Relaxed structures: SnSi7C8

Biaxial strain was applied to SnSi7C8 in the (0001) plane. Positive strain is tensile. Indices refer to the conventional cell of the ordered crystal (R3m). The atoms and the rest of the lattice relaxed, so that the only stress is the imposed one.

SnSi7C8 (R3m), -1% biaxial strain in the (0001) plane, relaxed in PBE (VASP):
{"group": "R3m", "cell": {"a": 3.125, "c": 62.356}, "sites": [["C", "3a", 0, 0, 0.0306], ["C", "3a", 0, 0, 0.1513], ["C", "3a", 0, 0, 0.2828], ["C", "3a", 0, 0, 0.4448], ["C", "3a", 0, 0, 0.5356], ["C", "3a", 0, 0, 0.6566], ["C", "3a", 0, 0, 0.7377], ["C", "3a", 0, 0, 0.909], ["Si", "3a", 0, 0, 0.0001], ["Si", "3a", 0, 0, 0.1216], ["Si", "3a", 0, 0, 0.2524], ["Si", "3a", 0, 0, 0.4144], ["Si", "3a", 0, 0, 0.6262], ["Si", "3a", 0, 0, 0.7073], ["Si", "3a", 0, 0, 0.8786], ["Sn", "3a", 0, 0, 0.5001]]}

SnSi7C8 (R3m), -0.5% biaxial strain in the (0001) plane, relaxed in PBE (VASP):
{"group": "R3m", "cell": {"a": 3.14, "c": 62.288}, "sites": [["C", "3a", 0, 0, 0.0306], ["C", "3a", 0, 0, 0.1513], ["C", "3a", 0, 0, 0.2828], ["C", "3a", 0, 0, 0.4449], ["C", "3a", 0, 0, 0.5356], ["C", "3a", 0, 0, 0.6566], ["C", "3a", 0, 0, 0.7377], ["C", "3a", 0, 0, 0.909], ["Si", "3a", 0, 0, 0.0001], ["Si", "3a", 0, 0, 0.1216], ["Si", "3a", 0, 0, 0.2524], ["Si", "3a", 0, 0, 0.4144], ["Si", "3a", 0, 0, 0.6262], ["Si", "3a", 0, 0, 0.7073], ["Si", "3a", 0, 0, 0.8785], ["Sn", "3a", 0, 0, 0.5001]]}

SnSi7C8 (R3m), +0.5% biaxial strain in the (0001) plane, relaxed in PBE (VASP):
{"group": "R3m", "cell": {"a": 3.172, "c": 62.155}, "sites": [["C", "3a", 0, 0, 0.0307], ["C", "3a", 0, 0, 0.1515], ["C", "3a", 0, 0, 0.2828], ["C", "3a", 0, 0, 0.4449], ["C", "3a", 0, 0, 0.5356], ["C", "3a", 0, 0, 0.6566], ["C", "3a", 0, 0, 0.7378], ["C", "3a", 0, 0, 0.909], ["Si", "3a", 0, 0, 0], ["Si", "3a", 0, 0, 0.1216], ["Si", "3a", 0, 0, 0.2523], ["Si", "3a", 0, 0, 0.4144], ["Si", "3a", 0, 0, 0.6261], ["Si", "3a", 0, 0, 0.7073], ["Si", "3a", 0, 0, 0.8784], ["Sn", "3a", 0, 0, 0.4999]]}

SnSi7C8 (R3m), +1% biaxial strain in the (0001) plane, relaxed in PBE (VASP):
{"group": "R3m", "cell": {"a": 3.188, "c": 62.09}, "sites": [["C", "3a", 0, 0, 0.0307], ["C", "3a", 0, 0, 0.1515], ["C", "3a", 0, 0, 0.2828], ["C", "3a", 0, 0, 0.445], ["C", "3a", 0, 0, 0.5356], ["C", "3a", 0, 0, 0.6567], ["C", "3a", 0, 0, 0.7378], ["C", "3a", 0, 0, 0.909], ["Si", "3a", 0, 0, 0], ["Si", "3a", 0, 0, 0.1216], ["Si", "3a", 0, 0, 0.2523], ["Si", "3a", 0, 0, 0.4144], ["Si", "3a", 0, 0, 0.6261], ["Si", "3a", 0, 0, 0.7073], ["Si", "3a", 0, 0, 0.8784], ["Sn", "3a", 0, 0, 0.4999]]}

SnSi7C8 (R3m), +1% biaxial strain in the (0001) plane, other dimensions held, relaxed in PBE (VASP):
{"group": "R3m", "cell": {"a": 3.188, "c": 62.221}, "sites": [["C", "3a", 0, 0, 0.0307], ["C", "3a", 0, 0, 0.1515], ["C", "3a", 0, 0, 0.2828], ["C", "3a", 0, 0, 0.445], ["C", "3a", 0, 0, 0.5356], ["C", "3a", 0, 0, 0.6567], ["C", "3a", 0, 0, 0.7378], ["C", "3a", 0, 0, 0.909], ["Si", "3a", 0, 0, 0], ["Si", "3a", 0, 0, 0.1216], ["Si", "3a", 0, 0, 0.2523], ["Si", "3a", 0, 0, 0.4144], ["Si", "3a", 0, 0, 0.6261], ["Si", "3a", 0, 0, 0.7073], ["Si", "3a", 0, 0, 0.8784], ["Sn", "3a", 0, 0, 0.4999]]}
